Relaxed structures: Sn2S3Te

Films of Sn2S3Te were cut with (010) or (110) faces. Each has the bulk's composition, and bare surfaces. Indices refer to the conventional cell of the ordered crystal (Imm2). The in-plane lattice was held at the bulk's, and all atoms relaxed.

The (010) surface of Sn2S3Te (Imm2), 8.0 Å film, relaxed in PBE (VASP):
24
Lattice="7.3859 0 0 0 10.9603 0 0 0 20.7399" pbc="T T F"
S 0 1.683 6.491
Sn 0 4.267 6.638
S 3.693 1.243 6.659
Te 1.403 9.486 8.14
Te 5.983 9.486 8.14
Sn 1.848 1.453 8.328
Sn 5.537 1.453 8.328
S 1.849 4.054 8.521
S 5.537 4.054 8.521
S 3.693 1.152 10.225
S 0 1.469 10.219
Sn 0 4.042 10.284
S 0 6.632 10.515
S 3.693 6.949 10.521
Sn 3.693 9.523 10.456
S 1.844 9.535 12.219
S 5.542 9.535 12.219
Sn 1.844 6.933 12.412
Sn 5.541 6.933 12.412
Te 2.29 4.005 12.6
Te 5.096 4.005 12.6
S 0 6.723 14.081
Sn 3.693 9.748 14.102
S 3.693 7.163 14.249
